Trigonal Dy6MnSi2S14 from first principles

The starting structure is Materials Project mp-1225409.

Method
VASP relaxed the atoms and the lattice in PBE, with PBE PAW potentials (Si, S, Mn_pv, Dy_3), a 520 eV cutoff, Gaussian smearing of 0.05 eV and 3×3×4 k-points along the computed cell's own vectors. The spins are collinear and spin–orbit coupling is left out, so no moment has an orbital part. An atom's moment is the part within a sphere round it, so the atoms' moments needn't add up to the cell's. In a test, such moments on V to Ni lay typically 0.2 to 0.4 μB from measured ordered moments.

Computing times, on virtual CPUs of a shared server
Method | k-points | Work | Runs | Total CPU time
PBE (VASP) | 3×3×4 | 1 cell of 23 atoms, relaxed | 3 | 76 min
A total includes any relaxation, mostly from another method's geometry, and further runs for band edges, spin states, other properties or references, whose cells and meshes can differ.

The 4f electrons of Dy are frozen in the core, as in Dy³⁺, so no computed moment includes theirs. By Hund's rules the free ion has 10 μB, from spin and orbit together, and a crystal's field can lower that. The PBE formation energy is against the pure elements, each relaxed by the same method. It includes the fitted corrections of Wang et al. (2021) that the Materials Project uses: −0.503 eV for each S. In a test on known compounds, such values lay typically 0.05 eV per atom from measured enthalpies, and over 0.18 in one case of ten. It doesn't show whether the crystal is stable against other compounds.

Structure
The crystal is trigonal (P3). Its 23-atom cell in fractional coordinates:
a, b, c = 9.861, 9.861, 5.676 Å; α, β, γ = 90°, 90°, 120°
Si 0.6667 0.3333 0.1621
Si 0 0 0.6552
S 0.6667 0.3333 0.5333
S 0 0 0.027
S 0.0839 0.5098 0.2855
S 0.4259 0.9161 0.2855
S 0.4902 0.5741 0.2855
S 0.5834 0.8261 0.7685
S 0.2426 0.4166 0.7685
S 0.1739 0.7574 0.7685
S 0.8124 0.5609 0.0114
S 0.7485 0.1876 0.0114
S 0.4391 0.2515 0.0114
S 0.8547 0.7723 0.5055
S 0.9176 0.1453 0.5055
S 0.2277 0.0824 0.5055
Mn 0.3333 0.6667 0.5226
Dy 0.9754 0.4381 0.7471
Dy 0.4627 0.0246 0.7471
Dy 0.5619 0.5373 0.7471
Dy 0.6901 0.8941 0.2434
Dy 0.204 0.3099 0.2434
Dy 0.1059 0.796 0.2434

Spin moments in μB, without the 4f electrons of Dy, in the same order of atoms:
PBE: 0.00 0.00 0.00 0.00 0.03 0.03 0.03 0.04 0.04 0.04 0.00 0.00 0.00 0.00 0.00 0.00 4.15 0.02 0.02 0.02 0.02 0.02 0.02

Results
Net spin moment of the 23-atom cell, without the 4f electrons of Dy: PBE gives 5.00 μB
Formation energy: PBE gives −1.894 eV/atom
Volume: PBE gives 20.78 Å³ per atom

In PBE the state given has parallel spins, and a gap at the computed k-points. Its spins started with sizes of 5 μB on Mn. The crystal was relaxed from a start with parallel spins. No other order was tried, so the true one is left open. The relaxation kept the symmetry of the atoms and their starting spins. Any distortions of under 0.02 Å were then averaged out.